Relaxed structures: Y6In5Ga

Films of Y6In5Ga were cut with (010) or (100) faces. Each has the bulk's composition, and bare surfaces. Indices refer to the conventional cell of the ordered crystal (Cmmm). On the cubic axes of the simpler crystal in which Ga and In aren't told apart, (010) is of the type {110} and (100) is of the type {110}. The in-plane lattice was held at the bulk's, and all atoms relaxed.

Y6In5Ga (Cmmm), relaxed in PBEsol:
{"group": "Cmmm", "cell": {"a": 5.205, "b": 15.612, "c": 7.35}, "sites": [["Ga", "2c", 0, 0.5, 0.5], ["In", "2b", 0, 0.5, 0], ["In", "4i", 0, 0.1684, 0], ["In", "4j", 0, 0.1698, 0.5], ["Y", "4k", 0, 0, 0.2579], ["Y", "8n", 0, 0.3375, 0.2532]]}

The (010) surface of Y6In5Ga (Cmmm), 15.6 Å film, relaxed in r2SCAN:
24
Lattice="7.4398 0 0 0 5.274 0 0 0 26.1068" pbc="T T F"
In 3.72 2.637 6.223
In 0 2.637 6.448
Y 1.934 0 6.46
Y 5.506 0 6.46
In 0 0 9.014
Ga 3.72 0 9.038
Y 1.943 2.637 9.127
Y 5.497 2.637 9.127
Y 1.878 0 11.619
Y 5.562 0 11.619
In 0 2.637 11.805
In 3.72 2.637 11.844
In 0 0 14.301
In 3.72 0 14.263
Y 1.878 2.637 14.488
Y 5.562 2.637 14.488
Y 1.943 0 16.98
Y 5.497 0 16.98
In 0 2.637 17.093
Ga 3.72 2.637 17.069
Y 1.934 2.637 19.647
Y 5.506 2.637 19.647
In 0 0 19.659
In 3.72 0 19.884

The (010) surface of Y6In5Ga (Cmmm), 15.6 Å film, relaxed in PBEsol:
24
Lattice="7.3504 0 0 0 5.2048 0 0 0 26.1068" pbc="T T F"
In 3.675 2.602 6.37
Y 1.903 0 6.535
Y 5.447 0 6.535
In 0 2.602 6.559
In 0 0 9.053
Ga 3.675 0 9.072
Y 1.916 2.602 9.19
Y 5.435 2.602 9.19
Y 1.857 0 11.624
Y 5.493 0 11.624
In 0 2.602 11.838
In 3.675 2.602 11.87
In 3.675 0 14.237
In 0 0 14.268
Y 1.857 2.602 14.483
Y 5.493 2.602 14.483
Y 1.916 0 16.916
Y 5.435 0 16.916
Ga 3.675 2.602 17.035
In 0 2.602 17.053
In 0 0 19.548
Y 1.903 2.602 19.572
Y 5.447 2.602 19.572
In 3.675 0 19.736

The (100) surface of Y6In5Ga (Cmmm), 7.8 Å film, relaxed in r2SCAN:
36
Lattice="15.8174 0 0 0 7.4398 0 0 0 18.2055" pbc="T T F"
In 5.174 3.72 6.127
In 10.644 3.72 6.127
In 0 0 6.329
Y 2.54 1.918 6.406
Y 13.278 1.918 6.406
Y 2.54 5.522 6.406
Y 13.278 5.522 6.406
In 5.215 0 6.487
In 10.603 0 6.487
Y 7.909 1.982 6.533
Y 7.909 5.458 6.533
Ga 0 3.72 6.559
In 2.749 0 9.103
In 7.909 0 9.103
In 13.068 0 9.103
Y 0 1.834 9.103
Y 5.34 1.973 9.103
Y 10.477 1.973 9.103
In 2.647 3.72 9.103
Ga 7.909 3.72 9.103
In 13.17 3.72 9.103
Y 5.34 5.467 9.103
Y 10.477 5.467 9.103
Y 0 5.606 9.103
Ga 0 3.72 11.646
In 5.215 0 11.718
In 10.603 0 11.718
Y 7.909 1.982 11.673
Y 7.909 5.458 11.673
Y 2.54 1.918 11.799
Y 13.278 1.918 11.799
Y 2.54 5.522 11.799
Y 13.278 5.522 11.799
In 0 0 11.876
In 5.174 3.72 12.078
In 10.644 3.72 12.078

The (100) surface of Y6In5Ga (Cmmm), 7.8 Å film, relaxed in PBEsol:
36
Lattice="15.6119 0 0 0 7.3504 0 0 0 18.2055" pbc="T T F"
In 5.109 3.675 6.207
In 10.503 3.675 6.207
In 0 0 6.362
Y 2.512 1.885 6.449
Y 13.1 1.885 6.449
Y 2.512 5.465 6.449
Y 13.1 5.465 6.449
In 5.147 0 6.528
In 10.465 0 6.528
Y 7.806 1.953 6.586
Ga 0 3.675 6.647
Y 7.806 5.397 6.586
In 2.713 0 9.103
In 7.806 0 9.103
In 12.899 0 9.103
Y 0 1.792 9.103
Y 5.266 1.95 9.103
Y 10.345 1.95 9.103
In 2.593 3.675 9.103
Ga 7.806 3.675 9.103
In 13.019 3.675 9.103
Y 5.266 5.4 9.103
Y 10.345 5.4 9.103
Y 0 5.558 9.103
Y 7.806 1.953 11.62
Ga 0 3.675 11.559
Y 7.806 5.397 11.62
In 5.147 0 11.678
In 10.465 0 11.678
In 0 0 11.844
Y 2.512 1.885 11.756
Y 13.1 1.885 11.756
Y 2.512 5.465 11.756
Y 13.1 5.465 11.756
In 5.109 3.675 11.999
In 10.503 3.675 11.999
